BaRhAgIn2 (I4mm)

This crystal was built from BaIrAgIn2 (I4mm; itself made from BaPt2In2 by substitution) by replacing Ir by Rh.

PBEsol: plane-wave DFT (VASP), gave the structure
SevenNet-0: machine-learned potential, relaxed for itself

Computing times, on virtual CPUs of a shared server
Method | k-points | One run
PBEsol (VASP) | 8×8×8 | 1.9 min on 2 CPUs
LAK (VASP) | 8×8×8 | 11 min on 4 CPUs
SevenNet-0 | n/a | under 1 s on 1 CPU
One run is the wall time to compute the 5-atom cell from scratch, at fixed geometry with those k-points, plus any analysis of its bands, orbitals and charges, which differs between methods.

The density of states is a broadened average over interpolated bands, and can be 20% or more from the value at the Fermi level itself.

data_BaRhAgIn2
_symmetry_space_group_name_H-M 'I4mm'
_symmetry_Int_Tables_number 107
_cell_length_a 4.558
_cell_length_b 4.558
_cell_length_c 11.776
_cell_angle_alpha 90
_cell_angle_beta 90
_cell_angle_gamma 90
loop_
_atom_site_label
_atom_site_fract_x
_atom_site_fract_y
_atom_site_fract_z
Ag1 0 0 0.6071
In1 0 0.5 0.258
Ba1 0 0 0.9996
Rh1 0 0 0.3773

At 0 K, SevenNet-0 finds no imaginary vibration in a supercell of 40 atoms.

Property | Method and value
Formation energy (eV/atom) | PBEsol gives −0.301, SevenNet-0 gives −0.368
Volume per atom (Å³) | PBEsol gives 24.46, SevenNet-0 gives 26.74
Bulk modulus (GPa) | SevenNet-0 gives 53
Density of states at E_F (states/eV per atom) | PBEsol gives 0.60

It has no band gap in PBEsol.